Relaxed structures: CuGaS2

A uniaxial stress strained CuGaS2 along [110]. Positive strain is tensile. The atoms and the rest of the lattice relaxed, so that the only stress is the imposed one.

CuGaS2 (I-42d), relaxed in LDA (VASP):
{"group": "I-42d", "cell": {"a": 5.234, "c": 10.398}, "sites": [["Cu", "4a", 0, 0, 0], ["Ga", "4b", 0, 0, 0.5], ["S", "8d", 0.2451, 0.75, 0.125]]}

CuGaS2 (I-42d), relaxed in HISS+SOC (our DFT code):
{"group": "I-42d", "cell": {"a": 5.344, "c": 10.467}, "sites": [["Cu", "4a", 0, 0, 0], ["Ga", "4b", 0, 0, 0.5], ["S", "8d", 0.2421, 0.75, 0.625]]}

CuGaS2 (I-42d), -1% uniaxial strain along [110], relaxed in HSE06 (our DFT code):
{"group": "Fdd2", "cell": {"a": 7.512, "b": 7.585, "c": 10.596}, "sites": [["Cu", "8a", 0, 0, 0.0006], ["Ga", "8a", 0, 0, 0.5003], ["S", "16b", 0.0022, 0.2474, 0.6245]]}

CuGaS2 (I-42d), -1% uniaxial strain along [110], relaxed in PBEsol (our DFT code):
{"group": "Fdd2", "cell": {"a": 7.392, "b": 7.466, "c": 10.549}, "sites": [["Cu", "8a", 0, 0, 0.0006], ["Ga", "8a", 0, 0, 0.5004], ["S", "16b", 0.0025, 0.2476, 0.1245]]}

CuGaS2 (I-42d), -1% uniaxial strain along [110], relaxed in LDA (VASP):
{"group": "Fdd2", "cell": {"a": 7.328, "b": 7.402, "c": 10.462}, "sites": [["Cu", "8a", 0, 0, 0.0006], ["Ga", "8a", 0, 0, 0.5004], ["S", "16b", 0.0026, 0.2475, 0.1245]]}

CuGaS2 (I-42d), -1% uniaxial strain along [110], relaxed in HISS+SOC (our DFT code):
{"group": "Fdd2", "cell": {"a": 7.483, "b": 7.556, "c": 10.527}, "sites": [["Cu", "8a", 0, 0, 0.0006], ["Ga", "8a", 0, 0, 0.5003], ["S", "16b", 0.0035, 0.2461, 0.6245]]}

CuGaS2 (I-42d), -2% uniaxial strain along [110], relaxed in HSE06 (our DFT code):
{"group": "Fdd2", "cell": {"a": 7.436, "b": 7.584, "c": 10.657}, "sites": [["Cu", "8a", 0, 0, 0.0013], ["Ga", "8a", 0, 0, 0.5006], ["S", "16b", 0.0018, 0.2475, 0.624]]}

CuGaS2 (I-42d), -2% uniaxial strain along [110], relaxed in PBEsol (our DFT code):
{"group": "Fdd2", "cell": {"a": 7.318, "b": 7.466, "c": 10.612}, "sites": [["Cu", "8a", 0, 0, 0.0013], ["Ga", "8a", 0, 0, 0.5007], ["S", "16b", 0.0028, 0.2476, 0.124]]}

CuGaS2 (I-42d), -2% uniaxial strain along [110], relaxed in LDA (VASP):
{"group": "Fdd2", "cell": {"a": 7.254, "b": 7.402, "c": 10.525}, "sites": [["Cu", "8a", 0, 0, 0.0013], ["Ga", "8a", 0, 0, 0.5008], ["S", "16b", 0.0029, 0.2475, 0.124]]}

CuGaS2 (I-42d), -2% uniaxial strain along [110], relaxed in HISS+SOC (our DFT code):
{"group": "Fdd2", "cell": {"a": 7.408, "b": 7.554, "c": 10.588}, "sites": [["Cu", "8a", 0, 0, 0.0014], ["Ga", "8a", 0, 0, 0.5005], ["S", "16b", 0.0031, 0.2461, 0.624]]}

CuGaS2 (I-42d), -3% uniaxial strain along [110], relaxed in HSE06 (our DFT code):
{"group": "Fdd2", "cell": {"a": 7.36, "b": 7.583, "c": 10.718}, "sites": [["Cu", "8a", 0, 0, 0.0021], ["Ga", "8a", 0, 0, 0.5008], ["S", "16b", 0.0014, 0.2475, 0.6235]]}

CuGaS2 (I-42d), -3% uniaxial strain along [110], relaxed in PBEsol (our DFT code):
{"group": "Fdd2", "cell": {"a": 7.243, "b": 7.467, "c": 10.675}, "sites": [["Cu", "8a", 0, 0, 0.002], ["Ga", "8a", 0, 0, 0.5011], ["S", "16b", 0.0031, 0.2475, 0.1234]]}

CuGaS2 (I-42d), -3% uniaxial strain along [110], relaxed in LDA (VASP):
{"group": "Fdd2", "cell": {"a": 7.18, "b": 7.403, "c": 10.588}, "sites": [["Cu", "8a", 0, 0, 0.002], ["Ga", "8a", 0, 0, 0.5011], ["S", "16b", 0.0031, 0.2474, 0.1234]]}

CuGaS2 (I-42d), -3% uniaxial strain along [110], relaxed in HISS+SOC (our DFT code):
{"group": "Fdd2", "cell": {"a": 7.332, "b": 7.554, "c": 10.648}, "sites": [["Cu", "8a", 0, 0, 0.0022], ["Ga", "8a", 0, 0, 0.5008], ["S", "16b", 0.0026, 0.2462, 0.6235]]}

CuGaS2 (I-42d), -3% uniaxial strain along [110], other dimensions held, relaxed in PBEsol (our DFT code):
{"group": "Fdd2", "cell": {"a": 7.243, "b": 7.467, "c": 10.485}, "sites": [["Cu", "8a", 0, 0, 0.0021], ["Ga", "8a", 0, 0, 0.5012], ["S", "16b", 0.003, 0.2475, 0.1234]]}

CuGaS2 (I-42d), -3% uniaxial strain along [110], other dimensions held, relaxed in LDA (VASP):
{"group": "Fdd2", "cell": {"a": 7.18, "b": 7.402, "c": 10.398}, "sites": [["Cu", "8a", 0, 0, 0.0021], ["Ga", "8a", 0, 0, 0.5012], ["S", "16b", 0.0031, 0.2474, 0.1234]]}

CuGaS2 (I-42d), -3% uniaxial strain along [110], other dimensions held, relaxed in HISS+SOC (our DFT code):
{"group": "Fdd2", "cell": {"a": 7.332, "b": 7.559, "c": 10.467}, "sites": [["Cu", "8a", 0, 0, 0.0023], ["Ga", "8a", 0, 0, 0.5009], ["S", "16b", 0.0023, 0.2465, 0.6234]]}
